Crystal record: TaRhNi4 (F-43m)

The starting structure is a calculated one from the Alexandria database (agm003204497).

Method
The geometry is from r2SCAN (our DFT code, 500 eV cutoff) under symmetry constraints. Values from the hybrid HSE06 (our DFT code), PBEsol (our DFT code) and the machine-learned potential PET-OMat-S follow a separate relaxation.

Computing times, on virtual CPUs of a shared AMD EPYC server
Method | k-points | One run
r2SCAN (our DFT code) | 11×11×11 | 56 s on 1 CPU
r2SCAN (VASP) | 11×11×11 | not given
PBEsol (our DFT code) | 11×11×11 | 43 s on 1 CPU
r2SCAN-L (VASP) | 11×11×11 | not given
r2SCAN (our DFT code, second run) | 11×11×11 | 27 s on 1 CPU
HSE06 (our DFT code) | 9×9×9 | 49 s on 8 CPUs
PET-OMat-S | n/a | under 1 s on 1 CPU
One run is the wall time to compute the 6-atom cell from scratch, at fixed geometry with those k-points, plus any analysis of its bands, orbitals and charges, which differs between methods.

The properties listed below are for a state with no moment on Ni. HSE06 tends to make a metal's bands too wide and its moments too large, so a GGA is often nearer to measurement. The density of states is a broadened average over interpolated bands, and can be 20% or more from the value at the Fermi level itself.

Structure
Cubic, F-43m (No. 216), with a = 6.587 Å
Ni 16e (0.124, 0.124, 0.624)
Rh 4c (1/4, 1/4, 1/4)
Ta 4a (0, 0, 0)

Properties
Formation energy (eV/atom): r2SCAN gives −0.284, HSE06 gives −0.198, PBEsol gives −0.314, PET-OMat-S gives −0.294
Volume per atom (Å³): r2SCAN gives 11.91, HSE06 gives 11.85, PBEsol gives 11.81, PET-OMat-S gives 12.22
Bulk modulus (GPa): HSE06 gives 257, PBEsol gives 263, PET-OMat-S gives 236
Density of states at E_F (states/eV per atom): r2SCAN gives 1.03, HSE06 gives 0.61, PBEsol gives 1.12
Shear modulus (GPa): HSE06 gives 112, PBEsol gives 125, PET-OMat-S gives 112
Debye temperature from elasticity (K): HSE06 gives 445, PBEsol gives 468, PET-OMat-S gives 445
Highest phonon at Γ (cm⁻¹): HSE06 gives 429, PBEsol gives 441, PET-OMat-S gives 421

It has no band gap in r2SCAN, and the states at the Fermi level are mainly Ni d. It has none in HSE06 either.

Stability
At 0 K, PBEsol finds no imaginary vibration at the zone centre.